Relaxed structures: LiCuBr2

Sheets with different numbers of (001) layers were taken from layered LiCuBr2, stacked as in the bulk. Each sheet stands free in vacuum, and its atoms and in-plane lattice relaxed.

A sheet of LiCuBr2 (P-4m2), 1 layer, relaxed in PBE+D3(BJ) (VASP):
4
Lattice="4.0415 0 0 0 4.0415 0 0 0 15.7624" pbc="T T F"
Br 0 2.021 6.43
Cu 0 0 7.881
Li 2.021 2.021 7.881
Br 2.021 0 9.333

A sheet of LiCuBr2 (P-4m2), 2 layers, relaxed in PBE+D3(BJ) (VASP):
8
Lattice="4.0717 0 0 0 4.0717 0 0 0 20.9022" pbc="T T F"
Br 0 2.036 6.36
Cu 0 0 7.801
Li 2.036 2.036 7.793
Br 2.036 0 9.211
Br 0 2.036 11.691
Cu 0 0 13.101
Li 2.036 2.036 13.109
Br 2.036 0 14.543

A sheet of LiCuBr2 (P-4m2), 4 layers, relaxed in PBE+D3(BJ) (VASP):
16
Lattice="4.0998 0 0 0 4.0998 0 0 0 31.1819" pbc="T T F"
Br 0 2.05 6.359
Cu 0 0 7.788
Li 2.05 2.05 7.777
Br 2.05 0 9.179
Br 0 2.05 11.6
Cu 0 0 12.998
Li 2.05 2.05 12.996
Br 2.05 0 14.392
Br 0 2.05 16.79
Cu 0 0 18.184
Li 2.05 2.05 18.186
Br 2.05 0 19.582
Br 0 2.05 22.003
Cu 0 0 23.394
Li 2.05 2.05 23.405
Br 2.05 0 24.823
